Relaxed structures: LaAlGe

A uniaxial stress strained LaAlGe along [110]. Positive strain is tensile. The atoms and the rest of the lattice relaxed, so that the only stress is the imposed one.

LaAlGe (I41md), -0.75% uniaxial strain along [110], relaxed in PBE (GPAW):
{"group": "Fdd2", "cell": {"a": 6.14, "b": 6.184, "c": 14.923}, "sites": [["Al", "8a", 0, 0, 0.9171], ["Ge", "8a", 0, 0, 0.0836], ["La", "8a", 0, 0, 0.5008]]}

LaAlGe (I41md), +0.75% uniaxial strain along [110], relaxed in PBE (GPAW):
{"group": "Fdd2", "cell": {"a": 6.187, "b": 6.233, "c": 14.852}, "sites": [["Al", "8a", 0, 0, 0.333], ["Ge", "8a", 0, 0, 0.1659], ["La", "8a", 0, 0, 0.7496]]}

LaAlGe (I41md), +1.5% uniaxial strain along [110], relaxed in PBE (GPAW):
{"group": "Fdd2", "cell": {"a": 6.189, "b": 6.279, "c": 14.816}, "sites": [["Al", "8a", 0, 0, 0.3331], ["Ge", "8a", 0, 0, 0.1656], ["La", "8a", 0, 0, 0.7498]]}

LaAlGe (I41md), +1.5% uniaxial strain along [110], other dimensions held, relaxed in PBE (GPAW):
{"group": "Fdd2", "cell": {"a": 6.186, "b": 6.279, "c": 14.888}, "sites": [["Al", "8a", 0, 0, 0.333], ["Ge", "8a", 0, 0, 0.1658], ["La", "8a", 0, 0, 0.7496]]}
